Relaxed structures: Sr2VO3

In Sr2VO3, every Sr atom was replaced by Mg or Ba. Each began in the structure of Sr2VO3, and the atoms and the lattice relaxed within its symmetry.

Sr2VO3 (C2/m), spin-polarized, relaxed in HISS:
{"group": "C2/m", "cell": {"a": 5.947, "b": 3.447, "c": 8.288, "beta": 90.09}, "sites": [["O", "2c", 0, 0, 0.5], ["O", "4i", 0.1661, 0.5, 0.1322], ["Sr", "4i", 0.1666, 0.5, 0.685], ["V", "2a", 0, 0, 0]]}

Ba2VO3 (C2/m), spin-polarized, relaxed in HISS:
{"group": "C2/m", "cell": {"a": 6.206, "b": 3.593, "c": 8.807, "beta": 90.05}, "sites": [["Ba", "4i", 0.1664, 0.5, 0.6922], ["O", "2c", 0, 0, 0.5], ["O", "4i", 0.1664, 0.5, 0.1174], ["V", "2a", 0, 0, 0]]}

Ba2VO3 (C2/m), held on the lattice of Sr2VO3, spin-polarized, relaxed in PBEsol:
{"group": "C2/m", "cell": {"a": 5.85, "b": 3.414, "c": 8.193, "beta": 90.23}, "sites": [["Ba", "4i", 0.1658, 0.5, 0.6952], ["O", "2c", 0, 0, 0.5], ["O", "4i", 0.1658, 0.5, 0.1011], ["V", "2a", 0, 0, 0]]}

Ba2VO3 (C2/m), held on the lattice of Sr2VO3, spin-polarized, relaxed in HISS:
{"group": "C2/m", "cell": {"a": 5.947, "b": 3.446, "c": 8.287, "beta": 90.08}, "sites": [["Ba", "4i", 0.1662, 0.5, 0.6949], ["O", "2c", 0, 0, 0.5], ["O", "4i", 0.1664, 0.5, 0.1101], ["V", "2a", 0, 0, 0]]}
